Computed properties of CsRbCaMgSb2 (Pm)

CsRbCaMgSb2 was modelled from Rb2CaMgSb2 (P-4m2) by making a 2 + 2 superlattice of Rb and Cs (100) planes.

r2SCAN: meta-GGA DFT (VASP), gave the structure
HSE06: hybrid DFT (VASP), relaxed for itself
PBEsol: plane-wave DFT (VASP), relaxed for itself

Computing times, on virtual CPUs of a shared Intel Xeon server
Method | k-points | One run
r2SCAN (VASP) | 6×3×3 | 4.2 min on 4 CPUs
PBEsol (VASP) | 6×3×3 | 3.1 min on 2 CPUs
DD-r2SCANH (VASP) | 3×2×2 | 3.4 min on 12 CPUs
HSE06 (VASP) | 3×2×2 | 4.2 min on 16 CPUs
One run is the wall time to compute the 12-atom cell from scratch, at fixed geometry with those k-points, plus any analysis of its bands, orbitals and charges, which differs between methods. One run of DD-r2SCANH (VASP) leaves out the run for its permittivity. Semilocal runs correct the energies, forces and stresses of HSE06 (VASP) for a coarse k-mesh, and a single run's time leaves them out.

Spin-orbit coupling is left out of the properties listed below, though the crystal holds Sb. The HSE06 k-mesh is coarse, which can put its gap about 0.05 eV off.

The crystal is monoclinic (Pm). Its primitive cell in extended XYZ format, in Å:
12
Lattice="5.1561 0 0 0 8.776 0.0105 0 0.0124 10.314" pbc="T T T"
Mg 2.578 0.021 2.589
Mg 2.578 8.766 7.733
Ca 0 8.757 10.301
Ca 0 0.037 5.179
Cs 2.578 5.577 0.01
Cs 0 3.192 2.576
Rb 2.578 5.692 5.18
Rb 0 3.112 7.73
Sb 2.578 1.636 10.27
Sb 2.578 1.714 5.199
Sb 0 7.16 2.619
Sb 0 7.072 7.718

Band gap (eV): r2SCAN gives 1.60, HSE06 gives 1.74, PBEsol gives 1.21
Formation energy (eV/atom): r2SCAN gives −0.862, HSE06 gives −0.786, PBEsol gives −0.706
Volume per atom (Å³): r2SCAN gives 38.89, HSE06 gives 38.86, PBEsol gives 37.41
Bulk modulus (GPa): r2SCAN gives 20, PBEsol gives 20
Harmonic-mean electron mass (m_e): r2SCAN gives 0.199, HSE06 gives 0.182, PBEsol gives 0.170
Harmonic-mean hole mass (m_e): HSE06 gives 0.79

In r2SCAN the gap is indirect; the valence edge is mainly Sb p; the conduction edge is mainly Sb s and Mg s.

At 0 K, PBEsol finds no imaginary vibration at the zone centre.